Crystal record: MoReNi4 (C2/m)

The starting structure is that of MoNi2 (Immm), with half of the Mo replaced by Re in one ordered arrangement.

Method
We optimised the atoms and lattice with plane-wave PBE in Quantum ESPRESSO, keeping the symmetry. For comparison we relaxed it with the machine-learned potential PET-OMat-S.

Computing times, on virtual CPUs of a shared server
Method | k-points | One run
PBE (Quantum ESPRESSO) | 14×14×5 | 9.4 min on 8 CPUs
PET-OMat-S | n/a | under 1 s on 1 CPU
One run is the wall time to compute the 6-atom cell from scratch, at fixed geometry with those k-points, plus any analysis of its bands, orbitals and charges, which differs between methods.

The density of states is a broadened average over interpolated bands, and can be 20% or more from the value at the Fermi level itself. The properties listed below are for a state with no moment on Ni.

Structure
Monoclinic, C2/m (No. 12), with a = 8.476 Å, b = 2.604 Å, c = 7.370 Å, β = 115.8°
Ni 4i (0.333, 0, 0.663), 4i (0.332, 0, 0.169)
Mo 2a (0, 0, 0)
Re 2c (0, 0, 1/2)

Properties
Property | PBE | PET-OMat-S
Formation energy (eV/atom) | −0.055 | −0.065
Volume per atom (Å³) | 12.21 | 12.16
Bulk modulus (GPa) | n/a | 243
Density of states at E_F (states/eV per atom) | 0.66 | n/a

It has no band gap in PBE.

Stability
At 0 K, PET-OMat-S finds no imaginary vibration in a supercell of 24 atoms.